Relaxed structures: InGaAs2

In InGaAs2, one In atom in 8 was replaced by Mg, Zn or Ge. All runs used one cell of 32 atoms, in which the atoms and the lattice relaxed.

InGaAs2 (P-4m2), relaxed in PBEsol (GPAW):
{"group": "P-4m2", "cell": {"a": 4.152, "c": 5.912}, "sites": [["As", "2g", 0, 0.5, 0.7681], ["Ga", "1a", 0, 0, 0], ["In", "1c", 0.5, 0.5, 0.5]]}

Mg substituting for In in InGaAs2 (P-4m2), 1 in 8, relaxed in PBEsol (GPAW):
{"group": "I-42m", "cell": {"a": 11.697, "c": 11.847}, "sites": [["As", "8i", 0.1219, 0.1219, 0.3661], ["As", "8i", 0.1253, 0.1253, 0.8662], ["As", "16j", 0.1241, 0.3736, 0.6335], ["Ga", "16j", 0.0027, 0.2493, 0.2497], ["In", "2a", 0, 0, 0], ["In", "4c", 0, 0.5, 0], ["In", "8i", 0.2478, 0.2478, 0.4975], ["Mg", "2b", 0, 0, 0.5]]}

Zn substituting for In in InGaAs2 (P-4m2), 1 in 8, relaxed in PBEsol (GPAW):
{"group": "I-42m", "cell": {"a": 11.668, "c": 11.763}, "sites": [["As", "8i", 0.117, 0.117, 0.3734], ["As", "8i", 0.1257, 0.1257, 0.8657], ["As", "16j", 0.1255, 0.3743, 0.1347], ["Ga", "16j", 0.002, 0.2473, 0.2527], ["In", "2a", 0, 0, 0], ["In", "4c", 0, 0.5, 0], ["In", "8i", 0.2472, 0.2472, 0.4979], ["Zn", "2b", 0, 0, 0.5]]}

Ge substituting for In in InGaAs2 (P-4m2), 1 in 8, relaxed in PBEsol (GPAW):
{"group": "I-42m", "cell": {"a": 11.732, "c": 11.799}, "sites": [["As", "8i", 0.1203, 0.1203, 0.3707], ["As", "8i", 0.1261, 0.1261, 0.8668], ["As", "16j", 0.1237, 0.3734, 0.1351], ["Ga", "16j", 0.0025, 0.2488, 0.7483], ["Ge", "2b", 0, 0, 0.5], ["In", "2a", 0, 0, 0], ["In", "4c", 0, 0.5, 0], ["In", "8i", 0.2486, 0.2486, 0.5016]]}
